Relaxed structures: Mn5FeC2

Hydrostatic pressure was applied to Mn5FeC2. The atoms and the lattice relaxed at each pressure.

Mn5FeC2 (Pmn21), relaxed in r2SCAN (VASP):
{"group": "Pmn2_1", "cell": {"a": 6.581, "b": 4.91, "c": 4.402}, "sites": [["C", "2a", 0, 0.3714, 0.0609], ["C", "2a", 0, 0.8761, 0.4407], ["Fe", "2a", 0, 0.2222, 0.6548], ["Mn", "2a", 0, 0.7183, 0.8429], ["Mn", "4b", 0.1839, 0.0628, 0.1541], ["Mn", "4b", 0.1852, 0.5635, 0.3463]]}

Mn5FeC2 (Pmn21), at 2 GPa, relaxed in r2SCAN (VASP):
{"group": "Pmn2_1", "cell": {"a": 6.566, "b": 4.902, "c": 4.394}, "sites": [["C", "2a", 0, 0.3714, 0.0608], ["C", "2a", 0, 0.8761, 0.4407], ["Fe", "2a", 0, 0.2224, 0.6544], ["Mn", "2a", 0, 0.7185, 0.8433], ["Mn", "4b", 0.1841, 0.0627, 0.1539], ["Mn", "4b", 0.1854, 0.5635, 0.3465]]}

Mn5FeC2 (Pmn21), at 2 GPa, relaxed in PBEsol (Quantum ESPRESSO):
{"group": "Pmn2_1", "cell": {"a": 6.538, "b": 4.885, "c": 4.377}, "sites": [["C", "2a", 0, 0.3715, 0.0587], ["C", "2a", 0, 0.8758, 0.4412], ["Fe", "2a", 0, 0.2209, 0.6538], ["Mn", "2a", 0, 0.7188, 0.8452], ["Mn", "4b", 0.1841, 0.0634, 0.1546], ["Mn", "4b", 0.1849, 0.5638, 0.346]]}

Mn5FeC2 (Pmn21), at 4 GPa, relaxed in r2SCAN (VASP):
{"group": "Pmn2_1", "cell": {"a": 6.551, "b": 4.895, "c": 4.386}, "sites": [["C", "2a", 0, 0.3715, 0.0608], ["C", "2a", 0, 0.876, 0.4407], ["Fe", "2a", 0, 0.2224, 0.6542], ["Mn", "2a", 0, 0.7188, 0.8437], ["Mn", "4b", 0.1842, 0.0627, 0.1537], ["Mn", "4b", 0.1855, 0.5634, 0.3466]]}

Mn5FeC2 (Pmn21), at 4 GPa, relaxed in PBEsol (Quantum ESPRESSO):
{"group": "Pmn2_1", "cell": {"a": 6.524, "b": 4.877, "c": 4.369}, "sites": [["C", "2a", 0, 0.3715, 0.0586], ["C", "2a", 0, 0.8758, 0.4412], ["Fe", "2a", 0, 0.2211, 0.6534], ["Mn", "2a", 0, 0.7191, 0.8457], ["Mn", "4b", 0.1843, 0.0633, 0.1544], ["Mn", "4b", 0.1851, 0.5637, 0.3461]]}

Mn5FeC2 (Pmn21), at 6 GPa, relaxed in r2SCAN (VASP):
{"group": "Pmn2_1", "cell": {"a": 6.537, "b": 4.887, "c": 4.378}, "sites": [["C", "2a", 0, 0.3715, 0.0607], ["C", "2a", 0, 0.876, 0.4407], ["Fe", "2a", 0, 0.2225, 0.6537], ["Mn", "2a", 0, 0.719, 0.8441], ["Mn", "4b", 0.1844, 0.0626, 0.1536], ["Mn", "4b", 0.1857, 0.5633, 0.3468]]}

Mn5FeC2 (Pmn21), at 6 GPa, relaxed in PBEsol (Quantum ESPRESSO):
{"group": "Pmn2_1", "cell": {"a": 6.51, "b": 4.87, "c": 4.361}, "sites": [["C", "2a", 0, 0.3715, 0.0586], ["C", "2a", 0, 0.8758, 0.4412], ["Fe", "2a", 0, 0.2213, 0.6531], ["Mn", "2a", 0, 0.7193, 0.846], ["Mn", "4b", 0.1844, 0.0632, 0.1543], ["Mn", "4b", 0.1852, 0.5636, 0.3463]]}
